Crystal record: Al2B2P3Sb (R3m)

The starting structure is that of AlP (F-43m), with 1/2 of the Al replaced by B and 1/4 of the P replaced by Sb in one ordered arrangement.

Method
Structure relaxed by r2SCAN in the program VASP. Also run on that structure: the hybrid HSE06 (VASP). Relaxed separately: PBEsol (VASP).

Computing times, on virtual CPUs of a shared Intel Xeon server
Method | k-points | One run
r2SCAN (VASP) | 11×11×11 | 4.7 min on 2 CPUs
PBEsol (VASP) | 11×11×11 | 5 min on 1 CPU
LAK (VASP) | 11×11×11 | 9.4 min on 2 CPUs
v2-sregTM (VASP) | 11×11×11 | 4 min on 2 CPUs
HSE06 (VASP) | 10×10×10 | 61 min on 16 CPUs
One run is the wall time to compute the 8-atom cell from scratch, at fixed geometry with those k-points, plus any analysis of its bands, orbitals and charges, which differs between methods. HSE06 (VASP) takes its exact exchange from every second k-point along each axis.

Spin-orbit coupling is left out of the properties listed below, though the crystal holds Sb. The formation energy's elemental references include orthorhombic P.

Structure
{"space_group": "R3m (No. 160, hexagonal axes)", "abc_angstrom": [3.668, 3.668, 36.573], "angles": [90, 90, 120], "sites": [["B", "3a", 0, 0, 0.4983], ["B", "3a", 0, 0, 0.7615], ["Al", "3a", 0, 0, 0.9992], ["Al", "3a", 0, 0, 0.2435], ["P", "3a", 0, 0, 0.308], ["P", "3a", 0, 0, 0.5523], ["P", "3a", 0, 0, 0.8145], ["Sb", "3a", 0, 0, 0.0727]]}

Properties
Property | r2SCAN | HSE06 | PBEsol
Band gap (eV) | 0.82 | 1.23 | 0.49
Formation energy (eV/atom) | −0.239 | n/a | −0.136
Volume per atom (Å³) | 17.76 | n/a | 17.60
Harmonic-mean electron mass (m_e) | 0.360 | n/a | 0.359

In r2SCAN the gap is indirect; the valence edge is mainly B p, Sb p and P p. The hybrid RS-DDH in the program VASP has no result, as it needs a permittivity, and no sound one was reached.

Stability
At 0 K, the machine-learned potential PET-MAD-S 1.6 finds no imaginary vibration in a supercell of 32 atoms.